Relaxed structures: Mg2Pt3Pd8

One point defect at a time was put into Mg2Pt3Pd8: Mg vacancy; Pd vacancy (next to 2 Mg, 8 Pd and 2 Pt); Pt-on-Pd antisite (next to 2 Mg, 8 Pd and 2 Pt). The perfect cell has 26 atoms. Its lattice was held, and the atoms relaxed.

A neutral Mg vacancy in Mg2Pt3Pd8 (P-1), 26-atom cell, relaxed in r2SCAN:
25
Lattice="-3.1504 -6.0212 0.002 2.48 -1.2526 6.8319 -6.3992 6.0286 0.0017" pbc="T T T"
Pt -0.014 -0.008 0.015
Pt -7.146 1.286 0.519
Pt -2.398 1.263 0.528
Pd -4.733 2.585 0.963
Pd -3.168 -3.46 1.055
Mg -0.754 -2.158 1.572
Mg -5.533 -2.116 1.579
Pd -3.143 -0.87 2.106
Pd -7.915 -0.835 2.106
Pd -5.505 0.496 2.641
Pd -0.773 0.461 2.696
Pd -1.526 -4.292 3.149
Pd -3.128 1.744 3.144
Pd -3.947 -3.002 3.732
Pd -5.529 3.06 3.679
Pd -6.322 -1.675 4.196
Pd -1.556 -1.729 4.193
Pd -3.89 -0.369 4.738
Pd 0.788 -0.383 4.755
Mg -6.308 0.899 5.257
Pd -2.352 -3.867 5.8
Pd -3.871 2.187 5.775
Pt 0.083 -2.557 6.3
Pt -4.682 -2.506 6.305
Pt -2.275 -1.239 6.81

A neutral Mg vacancy in Mg2Pt3Pd8 (P-1), 26-atom cell, relaxed in PBEsol:
25
Lattice="-3.1362 -5.9837 -0.0005 2.4661 -1.2406 6.7858 -6.3559 5.9835 0.0012" pbc="T T T"
Pt -0.014 -0.008 0.013
Pt -7.099 1.266 0.515
Pt -2.379 1.253 0.523
Pd -3.148 -3.436 1.044
Pd -4.701 2.565 0.963
Mg -5.497 -2.104 1.574
Mg -0.747 -2.142 1.569
Pd -3.122 -0.859 2.093
Pd -7.867 -0.829 2.095
Pd -5.473 0.492 2.614
Pd -0.77 0.464 2.672
Pd -1.526 -4.263 3.127
Pd -3.11 1.726 3.128
Pd -3.918 -2.987 3.704
Pd -5.487 3.036 3.655
Pd -6.283 -1.675 4.17
Pd -1.545 -1.716 4.169
Pd -3.867 -0.377 4.698
Pd 0.78 -0.382 4.716
Mg -6.272 0.887 5.211
Pd -3.843 2.163 5.735
Pd -2.34 -3.841 5.758
Pt -4.659 -2.496 6.256
Pt 0.078 -2.533 6.253
Pt -2.26 -1.223 6.757

A neutral Pd vacancy (next to 2 Mg, 8 Pd and 2 Pt) in Mg2Pt3Pd8 (P-1), 26-atom cell, relaxed in r2SCAN:
25
Lattice="-3.1504 -6.0212 0.002 2.48 -1.2526 6.8319 -6.3992 6.0286 0.0017" pbc="T T T"
Pt -0.007 0.002 0.033
Pt -7.161 1.295 0.539
Pt -2.364 1.267 0.541
Pd -4.764 2.602 1.036
Pd -3.166 -3.476 1.079
Mg -5.54 -2.111 1.581
Mg -0.766 -2.113 1.594
Pd -7.957 -0.82 2.107
Pd -3.113 -0.844 2.116
Pd -5.524 0.492 2.653
Pd -1.585 -4.328 3.146
Pd -3.108 1.719 3.12
Pd -3.917 -3.01 3.686
Pd -5.556 3.05 3.684
Pd -6.312 -1.713 4.158
Pd -1.543 -1.735 4.181
Pd -3.919 -0.386 4.723
Pd 0.841 -0.419 4.724
Mg -1.498 0.877 5.2
Mg -6.313 0.901 5.268
Pd -2.299 -3.846 5.805
Pd -3.914 2.199 5.779
Pt -4.69 -2.509 6.299
Pt 0.09 -2.522 6.327
Pt -2.29 -1.232 6.83

A neutral Pd vacancy (next to 2 Mg, 8 Pd and 2 Pt) in Mg2Pt3Pd8 (P-1), 26-atom cell, relaxed in PBEsol:
25
Lattice="-3.1362 -5.9837 -0.0005 2.4661 -1.2406 6.7858 -6.3559 5.9835 0.0012" pbc="T T T"
Pt -0.006 0.004 0.032
Pt -7.113 1.278 0.537
Pt -2.344 1.255 0.541
Pd -4.733 2.582 1.023
Pd -3.147 -3.452 1.068
Mg -5.503 -2.099 1.576
Mg -0.759 -2.09 1.596
Pd -7.901 -0.817 2.094
Pd -3.095 -0.832 2.105
Pd -5.492 0.488 2.627
Pd -1.582 -4.3 3.124
Pd -3.102 1.712 3.099
Pd -3.892 -2.984 3.656
Pd -5.511 3.025 3.657
Pd -6.273 -1.708 4.139
Pd -1.534 -1.735 4.163
Pd -3.898 -0.39 4.686
Pd 0.838 -0.424 4.69
Mg -1.487 0.866 5.138
Mg -6.277 0.889 5.221
Pd -3.888 2.179 5.743
Pd -2.291 -3.825 5.765
Pt -4.666 -2.493 6.251
Pt 0.085 -2.503 6.282
Pt -2.274 -1.223 6.781

A neutral Pt-on-Pd antisite (next to 2 Mg, 8 Pd and 2 Pt) in Mg2Pt3Pd8 (P-1), 26-atom cell, relaxed in r2SCAN:
26
Lattice="-3.1504 -6.0212 0.002 2.48 -1.2526 6.8319 -6.3992 6.0286 0.0017" pbc="T T T"
Pt -4.774 0.003 0.002
Pt -7.154 1.28 0.523
Pt -2.378 1.282 0.524
Pd -3.15 -3.438 1.045
Pd -4.773 2.576 1.048
Mg -5.54 -2.141 1.58
Mg -0.763 -2.145 1.577
Pd -7.923 -0.851 2.108
Pd -3.134 -0.843 2.1
Pt -0.747 0.479 2.649
Pd -5.53 0.459 2.653
Pd -1.522 -4.29 3.14
Pd -3.146 1.727 3.148
Pd -3.922 -2.972 3.691
Pd -5.544 3.033 3.693
Pd -6.322 -1.716 4.195
Pd -1.535 -1.702 4.174
Pd -3.931 -0.401 4.737
Pd 0.841 -0.391 4.726
Mg -6.307 0.895 5.258
Mg -1.535 0.899 5.258
Pd -2.292 -3.815 5.788
Pd -3.921 2.195 5.797
Pt -4.688 -2.529 6.317
Pt 0.085 -2.535 6.302
Pt 2.475 -1.251 6.828

A neutral Pt-on-Pd antisite (next to 2 Mg, 8 Pd and 2 Pt) in Mg2Pt3Pd8 (P-1), 26-atom cell, relaxed in PBEsol:
26
Lattice="-3.1362 -5.9837 -0.0005 2.4661 -1.2406 6.7858 -6.3559 5.9835 0.0012" pbc="T T T"
Pt -4.745 -0.002 0.001
Pt -7.105 1.263 0.52
Pt -2.359 1.268 0.523
Pd -3.131 -3.415 1.032
Pd -4.74 2.559 1.038
Mg -5.504 -2.129 1.576
Mg -0.755 -2.133 1.572
Pd -7.872 -0.845 2.095
Pd -3.112 -0.835 2.089
Pd -5.495 0.458 2.627
Pt -0.742 0.48 2.626
Pd -1.52 -4.262 3.118
Pd -3.13 1.715 3.127
Pd -3.894 -2.957 3.664
Pd -5.502 3.012 3.666
Pd -6.283 -1.712 4.168
Pd -1.527 -1.695 4.152
Pd -3.909 -0.406 4.698
Pd 0.834 -0.392 4.69
Mg -6.27 0.885 5.211
Mg -1.529 0.892 5.219
Pd -2.283 -3.794 5.749
Pd -3.896 2.177 5.757
Pt -4.665 -2.511 6.268
Pt 0.08 -2.512 6.256
Pt 2.462 -1.241 6.783
